Relaxed structures: In3Ga3PAs5

A uniaxial stress strained In3Ga3PAs5 along [0001]. Positive strain is tensile. The atoms and the rest of the lattice relaxed, so that the only stress is the imposed one.

In3Ga3PAs5 (R3), relaxed in vdW-DF2 (VASP):
{"group": "R3", "cell": {"a": 7.456, "c": 21.392}, "sites": [["As", "3a", 0, 0, 0.2973], ["As", "3a", 0, 0, 0.6279], ["As", "9b", 0.0033, 0.3338, 0.7866], ["Ga", "9b", 0.0112, 0.3421, 0.6663], ["In", "3a", 0, 0, 0.1692], ["In", "3a", 0, 0, 0.4989], ["In", "3a", 0, 0, 0.8366], ["P", "3a", 0, 0, 0.9624]]}

In3Ga3PAs5 (R3), -1% uniaxial strain along [0001], relaxed in r2SCAN (VASP):
{"group": "R3", "cell": {"a": 7.157, "c": 20.271}, "sites": [["As", "3a", 0, 0, 0.2978], ["As", "3a", 0, 0, 0.6286], ["As", "9b", 0, 0.336, 0.4531], ["Ga", "9b", 0.0095, 0.3408, 0.666], ["In", "3a", 0, 0, 0.1688], ["In", "3a", 0, 0, 0.499], ["In", "3a", 0, 0, 0.8365], ["P", "3a", 0, 0, 0.963]]}

In3Ga3PAs5 (R3), -1% uniaxial strain along [0001], relaxed in PBEsol (VASP):
{"group": "R3", "cell": {"a": 7.135, "c": 20.232}, "sites": [["As", "3a", 0, 0, 0.3715], ["As", "3a", 0, 0, 0.7019], ["As", "9b", 0.0029, 0.3333, 0.8802], ["Ga", "9b", 0.0023, 0.3255, 0.001], ["In", "3a", 0, 0, 0.1632], ["In", "3a", 0, 0, 0.501], ["In", "3a", 0, 0, 0.8308], ["P", "3a", 0, 0, 0.037]]}

In3Ga3PAs5 (R3), -1% uniaxial strain along [0001], relaxed in vdW-DF2 (VASP):
{"group": "R3", "cell": {"a": 7.469, "c": 21.177}, "sites": [["As", "3a", 0, 0, 0.2976], ["As", "3a", 0, 0, 0.6281], ["As", "9b", 0.0032, 0.3339, 0.7868], ["Ga", "9b", 0.0113, 0.3422, 0.6661], ["In", "3a", 0, 0, 0.169], ["In", "3a", 0, 0, 0.4986], ["In", "3a", 0, 0, 0.8363], ["P", "3a", 0, 0, 0.9625]]}

In3Ga3PAs5 (R3), -0.5% uniaxial strain along [0001], relaxed in r2SCAN (VASP):
{"group": "R3", "cell": {"a": 7.149, "c": 20.373}, "sites": [["As", "3a", 0, 0, 0.2976], ["As", "3a", 0, 0, 0.6285], ["As", "9b", 0.0001, 0.336, 0.453], ["Ga", "9b", 0.0095, 0.3408, 0.6661], ["In", "3a", 0, 0, 0.1689], ["In", "3a", 0, 0, 0.4991], ["In", "3a", 0, 0, 0.8367], ["P", "3a", 0, 0, 0.9629]]}

In3Ga3PAs5 (R3), -0.5% uniaxial strain along [0001], relaxed in PBEsol (VASP):
{"group": "R3", "cell": {"a": 7.131, "c": 20.334}, "sites": [["As", "3a", 0, 0, 0.3716], ["As", "3a", 0, 0, 0.7021], ["As", "9b", 0.003, 0.3334, 0.8804], ["Ga", "9b", 0.0022, 0.3255, 0.0008], ["In", "3a", 0, 0, 0.1631], ["In", "3a", 0, 0, 0.5009], ["In", "3a", 0, 0, 0.8307], ["P", "3a", 0, 0, 0.0371]]}

In3Ga3PAs5 (R3), -0.5% uniaxial strain along [0001], relaxed in vdW-DF2 (VASP):
{"group": "R3", "cell": {"a": 7.462, "c": 21.284}, "sites": [["As", "3a", 0, 0, 0.2975], ["As", "3a", 0, 0, 0.628], ["As", "9b", 0.0032, 0.3338, 0.7867], ["Ga", "9b", 0.0112, 0.3421, 0.6662], ["In", "3a", 0, 0, 0.1691], ["In", "3a", 0, 0, 0.4987], ["In", "3a", 0, 0, 0.8365], ["P", "3a", 0, 0, 0.9624]]}

In3Ga3PAs5 (R3), +0.5% uniaxial strain along [0001], relaxed in r2SCAN (VASP):
{"group": "R3", "cell": {"a": 7.135, "c": 20.578}, "sites": [["As", "3a", 0, 0, 0.2973], ["As", "3a", 0, 0, 0.6282], ["As", "9b", 0.0001, 0.3361, 0.4527], ["Ga", "9b", 0.0094, 0.3407, 0.6664], ["In", "3a", 0, 0, 0.1691], ["In", "3a", 0, 0, 0.4994], ["In", "3a", 0, 0, 0.837], ["P", "3a", 0, 0, 0.9627]]}

In3Ga3PAs5 (R3), +0.5% uniaxial strain along [0001], relaxed in PBEsol (VASP):
{"group": "R3", "cell": {"a": 7.115, "c": 20.538}, "sites": [["As", "3a", 0, 0, 0.2975], ["As", "3a", 0, 0, 0.6281], ["As", "9b", 0.0001, 0.3364, 0.4527], ["Ga", "9b", 0.01, 0.3411, 0.6662], ["In", "3a", 0, 0, 0.1695], ["In", "3a", 0, 0, 0.4994], ["In", "3a", 0, 0, 0.8373], ["P", "3a", 0, 0, 0.9627]]}

In3Ga3PAs5 (R3), +0.5% uniaxial strain along [0001], relaxed in vdW-DF2 (VASP):
{"group": "R3", "cell": {"a": 7.45, "c": 21.498}, "sites": [["As", "3a", 0, 0, 0.2972], ["As", "3a", 0, 0, 0.6278], ["As", "9b", 0.0033, 0.3338, 0.7865], ["Ga", "9b", 0.0112, 0.3421, 0.6664], ["In", "3a", 0, 0, 0.1693], ["In", "3a", 0, 0, 0.499], ["In", "3a", 0, 0, 0.8367], ["P", "3a", 0, 0, 0.9623]]}

In3Ga3PAs5 (R3), +1% uniaxial strain along [0001], relaxed in r2SCAN (VASP):
{"group": "R3", "cell": {"a": 7.128, "c": 20.68}, "sites": [["As", "3a", 0, 0, 0.3719], ["As", "3a", 0, 0, 0.7029], ["As", "9b", 0.0028, 0.3335, 0.8808], ["Ga", "9b", 0.002, 0.326, 0.0001], ["In", "3a", 0, 0, 0.1629], ["In", "3a", 0, 0, 0.5004], ["In", "3a", 0, 0, 0.8308], ["P", "3a", 0, 0, 0.0373]]}

In3Ga3PAs5 (R3), +1% uniaxial strain along [0001], relaxed in PBEsol (VASP):
{"group": "R3", "cell": {"a": 7.108, "c": 20.64}, "sites": [["As", "3a", 0, 0, 0.372], ["As", "3a", 0, 0, 0.7026], ["As", "9b", 0.0031, 0.3334, 0.8808], ["Ga", "9b", 0.0022, 0.3256, 0.0004], ["In", "3a", 0, 0, 0.1626], ["In", "3a", 0, 0, 0.5004], ["In", "3a", 0, 0, 0.8303], ["P", "3a", 0, 0, 0.0374]]}

In3Ga3PAs5 (R3), +1% uniaxial strain along [0001], relaxed in vdW-DF2 (VASP):
{"group": "R3", "cell": {"a": 7.444, "c": 21.605}, "sites": [["As", "3a", 0, 0, 0.297], ["As", "3a", 0, 0, 0.6277], ["As", "9b", 0.0033, 0.3338, 0.7864], ["Ga", "9b", 0.0111, 0.3421, 0.6665], ["In", "3a", 0, 0, 0.1694], ["In", "3a", 0, 0, 0.4991], ["In", "3a", 0, 0, 0.8368], ["P", "3a", 0, 0, 0.9623]]}

In3Ga3PAs5 (R3), +1% uniaxial strain along [0001], other dimensions held, relaxed in r2SCAN (VASP):
{"group": "R3", "cell": {"a": 7.135, "c": 20.68}, "sites": [["As", "3a", 0, 0, 0.2971], ["As", "3a", 0, 0, 0.6281], ["As", "9b", 0.0001, 0.3361, 0.4526], ["Ga", "9b", 0.0094, 0.3407, 0.6665], ["In", "3a", 0, 0, 0.1692], ["In", "3a", 0, 0, 0.4995], ["In", "3a", 0, 0, 0.8371], ["P", "3a", 0, 0, 0.9627]]}

In3Ga3PAs5 (R3), +1% uniaxial strain along [0001], other dimensions held, relaxed in PBEsol (VASP):
{"group": "R3", "cell": {"a": 7.123, "c": 20.64}, "sites": [["As", "3a", 0, 0, 0.2974], ["As", "3a", 0, 0, 0.628], ["As", "9b", 0.0001, 0.3363, 0.4526], ["Ga", "9b", 0.0099, 0.3411, 0.6663], ["In", "3a", 0, 0, 0.1695], ["In", "3a", 0, 0, 0.4995], ["In", "3a", 0, 0, 0.8373], ["P", "3a", 0, 0, 0.9626]]}

In3Ga3PAs5 (R3), +1% uniaxial strain along [0001], other dimensions held, relaxed in vdW-DF2 (VASP):
{"group": "R3", "cell": {"a": 7.455, "c": 21.605}, "sites": [["As", "3a", 0, 0, 0.297], ["As", "3a", 0, 0, 0.6277], ["As", "9b", 0.0032, 0.3338, 0.7864], ["Ga", "9b", 0.0111, 0.342, 0.6665], ["In", "3a", 0, 0, 0.1693], ["In", "3a", 0, 0, 0.4991], ["In", "3a", 0, 0, 0.8368], ["P", "3a", 0, 0, 0.9623]]}
